Relaxed structures: InCl3

In a sheet of InCl3, every In atom was replaced by Y or Bi. Each began in the structure of InCl3, and the atoms and the in-plane lattice relaxed within its symmetry.

A sheet of YCl3, relaxed in PBEsol (VASP):
8
Lattice="6.8483 -0.0026 0 -3.4219 5.9321 0 0 0 16.0092" pbc="T T F"
Cl 2.985 0.759 6.517
Cl -0.833 2.966 6.517
Cl 2.987 5.169 6.517
Y 5.137 0.987 8.005
Y -1.71 4.943 8.005
Cl 0.439 0.76 9.493
Cl 4.259 2.964 9.493
Cl 0.441 5.17 9.493

A sheet of BiCl3, relaxed in PBEsol (VASP):
8
Lattice="6.9983 -0.0026 0 -3.4969 6.062 0 0 0 16.158" pbc="T T F"
Cl 3.024 0.822 6.525
Cl -0.798 3.031 6.525
Cl 3.026 5.236 6.525
Bi 5.249 1.008 8.079
Bi -1.748 5.051 8.079
Cl 0.476 0.823 9.633
Cl 4.299 3.029 9.633
Cl 0.477 5.237 9.633

A sheet of YCl3, held on the lattice of InCl3, relaxed in PBEsol (VASP):
8
Lattice="6.4402 -0.0024 0 -3.218 5.5785 0 0 0 15.9672" pbc="T T F"
Cl 2.722 0.862 6.463
Cl -0.613 2.789 6.463
Cl 2.724 4.714 6.463
Y 4.83 0.928 7.984
Y -1.608 4.648 7.984
Cl 0.498 0.862 9.504
Cl 3.835 2.787 9.504
Cl 0.5 4.714 9.504
